LiLa5Si4 (Amm2)

This crystal was derived from La3Si2 (P4/mbm) by replacing 16.7% of the La by Li in an ordered pattern.

PBEsol: plane-wave DFT (VASP), gave the structure
MACE-MPA-0: machine-learned potential, relaxed for itself
r2SCAN+D3(BJ): meta-GGA DFT (VASP), at the PBEsol geometry

Computing times, on virtual CPUs of a shared server
Method | k-points | One run
PBEsol (VASP) | 4×4×7 | 3.9 min on 4 CPUs
r2SCAN+D3(BJ) (VASP) | 4×4×7 | 20 min on 4 CPUs
MACE-MPA-0 | n/a | under 1 s on 1 CPU
One run is the wall time to compute the 10-atom cell from scratch, at fixed geometry with those k-points, plus any analysis of its bands, orbitals and charges, which differs between methods.

An atom moved by 0.8 Å as the cell relaxed, so its bonds may not be those that it was built with. The density of states is a broadened average over interpolated bands, and can be 20% or more from the value at the Fermi level itself.

The crystal is orthorhombic (Amm2). Its primitive cell in fractional coordinates:
a, b, c = 7.748, 7.748, 4.428 Å; α, β, γ = 90°, 90°, 94.48°
Si 0.1042 0.6261 0
Si 0.4271 0.0729 0
Si 0.6354 0.8646 0
Si 0.8739 0.3958 0
Li 0.1026 0.3974 0.5
La 0.3374 0.8069 0.5
La 0.8274 0.6726 0.5
La 0.6931 0.1626 0.5
La 0.0333 0.0343 0
La 0.4657 0.4667 0

Formation energy (eV/atom): PBEsol gives −0.535, MACE-MPA-0 gives −0.530
Volume per atom (Å³): PBEsol gives 26.51, MACE-MPA-0 gives 27.87
Bulk modulus (GPa): MACE-MPA-0 gives 52
Density of states within 0.4 eV of E_F (states/eV per atom): PBEsol gives 0.81, r2SCAN+D3(BJ) gives 0.67

It has no band gap in PBEsol, and the states at the Fermi level are mainly La d. PBEsol in the program GPAW has no result, as it didn't converge within the allowed steps. PBE in the program GPAW has no result, as it didn't converge within the allowed steps.

At 0 K, MACE-MPA-0 finds a vibration that is very soft or unstable.